Tetragonal Ti5Pt4Al from first principles

This crystal was derived from Ti5Ru4Al (P4/mmm) by replacing Ru by Pt.

How was it computed?
Our DFT code relaxed the cell in r2SCAN, with our DFT code's soft PAW datasets, plane waves to 500 eV, Gaussian smearing of 0.1 eV. A copy was also relaxed with the hybrid HSE06 (our DFT code), PBEsol (our DFT code) and the machine-learned potential MACE-MPA-0.

Computing times, on virtual CPUs of a shared Intel Xeon server
Method | k-points | One run
r2SCAN (our DFT code) | 10×10×2 | 1.7 min on 1 CPU
PBEsol (our DFT code) | 10×10×2 | 70 s on 1 CPU
r2SCAN-L (VASP) | 10×10×2 | not given
r2SCAN+rVV10 (our DFT code) | 10×10×2 | 77 s on 2 CPUs
HSE06 (our DFT code) | 10×10×2 | 73 s on 6 CPUs
MACE-MPA-0 | n/a | under 1 s on 1 CPU
One run is the wall time to compute the 10-atom cell from scratch, at fixed geometry with those k-points, plus any analysis of its bands, orbitals and charges, which differs between methods.

The cell's proportions changed by 22% as it relaxed. A machine-learned potential finds that this structure, once disturbed, distorts and gains at least 83 meV per atom. HSE06 tends to make a metal's bands too wide and its moments too large, so a GGA is often nearer to measurement. The density of states is a broadened average over interpolated bands, and can be 20% or more from the value at the Fermi level itself.

Where are the atoms?
The crystal is tetragonal (P4/mmm). Its primitive cell in extended XYZ format, in Å:
10
Lattice="3.3744 0 0 0 3.3744 0 0 0 13.8177" pbc="T T T"
Al 1.687 1.687 6.909
Ti 0 0 0
Ti 0 0 2.718
Ti 0 0 11.1
Ti 0 0 5.469
Ti 0 0 8.348
Pt 1.687 1.687 1.38
Pt 1.687 1.687 12.438
Pt 1.687 1.687 4.175
Pt 1.687 1.687 9.643

What is known of its stability?
At 0 K, r2SCAN finds it unstable against strain.

What does the calculation predict?
Property | Method and value
Formation energy (eV/atom) | r2SCAN gives −0.812, HSE06 gives −0.827, PBEsol gives −0.761, MACE-MPA-0 gives −0.765
Volume per atom (Å³) | r2SCAN gives 15.73, HSE06 gives 15.66, PBEsol gives 15.43, MACE-MPA-0 gives 15.91
Density of states at E_F (states/eV per atom) | r2SCAN gives 1.06, HSE06 gives 0.74, PBEsol gives 1.12
Highest phonon at Γ (cm⁻¹) | HSE06 gives 328, PBEsol gives 325, MACE-MPA-0 gives 313

It has no band gap in r2SCAN, and the states at the Fermi level are mainly Ti d. It has none in HSE06 either.